Relaxed structures: LiNb2AgO6

A uniaxial stress strained LiNb2AgO6 along [0001]. Positive strain is tensile. The atoms and the rest of the lattice relaxed, so that the only stress is the imposed one.

LiNb2AgO6 (R32), -1% uniaxial strain along [0001], relaxed in PBEsol (Quantum ESPRESSO):
{"group": "R32", "cell": {"a": 5.353, "c": 13.65}, "sites": [["Ag", "3b", 0, 0, 0.5], ["Li", "3a", 0, 0, 0], ["Nb", "6c", 0, 0, 0.2523], ["O", "9d", 0, 0.6121, 0], ["O", "9e", 0, 0.4248, 0.5]]}

LiNb2AgO6 (R32), +1% uniaxial strain along [0001], relaxed in PBEsol (Quantum ESPRESSO):
{"group": "R32", "cell": {"a": 5.317, "c": 13.925}, "sites": [["Ag", "3b", 0, 0, 0.5], ["Li", "3a", 0, 0, 0], ["Nb", "6c", 0, 0, 0.2522], ["O", "9d", 0, 0.6126, 0], ["O", "9e", 0, 0.426, 0.5]]}

LiNb2AgO6 (R32), +2% uniaxial strain along [0001], relaxed in PBEsol (Quantum ESPRESSO):
{"group": "R32", "cell": {"a": 5.299, "c": 14.063}, "sites": [["Ag", "3b", 0, 0, 0.5], ["Li", "3a", 0, 0, 0], ["Nb", "6c", 0, 0, 0.2521], ["O", "9d", 0, 0.6127, 0], ["O", "9e", 0, 0.4266, 0.5]]}

LiNb2AgO6 (R32), +2% uniaxial strain along [0001], other dimensions held, relaxed in PBEsol (Quantum ESPRESSO):
{"group": "R32", "cell": {"a": 5.335, "c": 14.063}, "sites": [["Ag", "3b", 0, 0, 0.5], ["Li", "3a", 0, 0, 0], ["Nb", "6c", 0, 0, 0.2519], ["O", "9d", 0, 0.6085, 0], ["O", "9e", 0, 0.4273, 0.5]]}
